Computed properties of TiTaCo6 (P4/mmm)

The starting structure is that of TiCo3 (Pm-3m), with half of the Ti replaced by Ta in one ordered arrangement.

PBE: plane-wave DFT (GPAW), gave the structure
MACE-MPA-0: machine-learned potential, relaxed for itself
LDA: plane-wave DFT (VASP), at the PBE geometry
WC: all-electron DFT with the Wu-Cohen GGA (FLEUR), at the PBE geometry

Computing times, on virtual CPUs of a shared server
Method | k-points | One run
PBE (GPAW) | 10×10×5 | 3.4 min on 8 CPUs
LDA (VASP) | 10×10×5 | not given
WC (FLEUR) | 10×10×5 | not given
MACE-MPA-0 | n/a | under 1 s on 1 CPU
One run is the wall time to compute the 8-atom cell from scratch, at fixed geometry with those k-points, plus any analysis of its bands, orbitals and charges, which differs between methods.

The density of states is a broadened average over interpolated bands, and can be 20% or more from the value at the Fermi level itself. Bulk TiTaCo6 was computed with parallel spins. At its relaxed geometry under PBE, one antiparallel start ends within 15 meV per magnetic atom, so the true order is left open.

{"space_group": "P4/mmm (No. 123)", "abc_angstrom": [3.632, 3.632, 7.25], "angles": [90, 90, 90], "sites": [["Ti", "1b", 0, 0, 0.5], ["Co", "4i", 0, 0.5, 0.2543], ["Co", "1c", 0.5, 0.5, 0], ["Co", "1d", 0.5, 0.5, 0.5], ["Ta", "1a", 0, 0, 0]]}

Property | Method and value
Formation energy (eV/atom) | PBE gives −0.241, MACE-MPA-0 gives −0.251
Spin moment per atom (μB) | PBE gives 0.54, LDA gives 0.00, WC gives 0.51
Volume per atom (Å³) | PBE gives 11.95, MACE-MPA-0 gives 11.93
Bulk modulus (GPa) | MACE-MPA-0 gives 211
Density of states at E_F (states/eV per atom) | PBE gives 1.12, LDA gives 1.30, WC gives 1.21

It has no band gap in PBE, and the states at the Fermi level are mainly Co d.

At 0 K, MACE-MPA-0 finds no imaginary vibration in a supercell of 32 atoms.